Crystal record: Cs3Rb3Au2Br4 (C2/m)

This crystal was modelled from Rb3AuBr2 (Immm) by replacing 50% of the Rb by Cs in an ordered pattern.

Method
Structure relaxed by r2SCAN in our DFT code. Also run on that structure: G0W0@HSE06 (VASP). Relaxed separately: PBEsol (our DFT code).

Computing times, on virtual CPUs of a shared AMD EPYC server
Method | k-points | One run
r2SCAN (our DFT code) | 3×3×3 | 74 s on 1 CPU
PBEsol (our DFT code) | 3×3×3 | 43 s on 1 CPU
TASK (GPAW) | 3×3×3 | not given
MS2 (VASP) | 3×3×3 | not given
HSE06 (VASP) | 2×2×2 | not given
HISS+SOC (our DFT code) | 2×2×2 | 96 s on 4 CPUs
G0W0@HSE06 (VASP) | 1×1×1 | not given
evGW0@PBEsol (VASP) | 1×1×1 | not given
One run is the wall time to compute the 12-atom cell from scratch, at fixed geometry with those k-points, plus any analysis of its bands, orbitals and charges, which differs between methods.

The G0W0@HSE06 k-mesh misses a band edge, which was reached by a step of 0.09 eV along the r2SCAN bands. The formation energy's elemental references include the Br2 molecule.

Structure
The crystal is monoclinic (C2/m). Its primitive cell in extended XYZ format, in Å:
12
Lattice="5.0364 7.1207 0 5.0175 -7.1074 0 -2.5182 -3.5604 -7.5829" pbc="T T T"
Br 4.995 -3.642 -5.052
Br 0.022 -3.466 -5.052
Br 7.514 -0.081 -2.53
Br 2.54 0.095 -2.53
Cs 0 0 0
Cs 2.509 -3.554 -2.473
Cs 5.027 0.007 -5.109
Rb 5.027 0.007 0
Rb 2.518 3.56 -2.603
Rb 0 0 -4.98
Au 5.159 -3.479 0
Au 4.895 3.493 0

Properties
Property | r2SCAN | G0W0@HSE06 | PBEsol
Band gap (eV) | 3.60 | 5.64 | 3.23
Formation energy (eV/atom) | −1.487 | n/a | −1.275
Volume per atom (Å³) | 45.20 | n/a | 43.16
Mean static permittivity | 5.4 | n/a | 6.0
Bulk modulus (GPa) | n/a | n/a | 12
Harmonic-mean electron mass (m_e) | 0.696 | n/a | 0.628

In r2SCAN the gap is indirect; the valence edge is mainly Au s. The self-consistent evGW0@PBEsol in the program VASP gives a band gap of 5.61 eV.

Stability
At 0 K, r2SCAN finds no imaginary vibration at the zone centre. Its r2SCAN energy of mixing from Rb3AuBr2 and Cs3AuBr2 in the Immm structure is +5 meV/atom.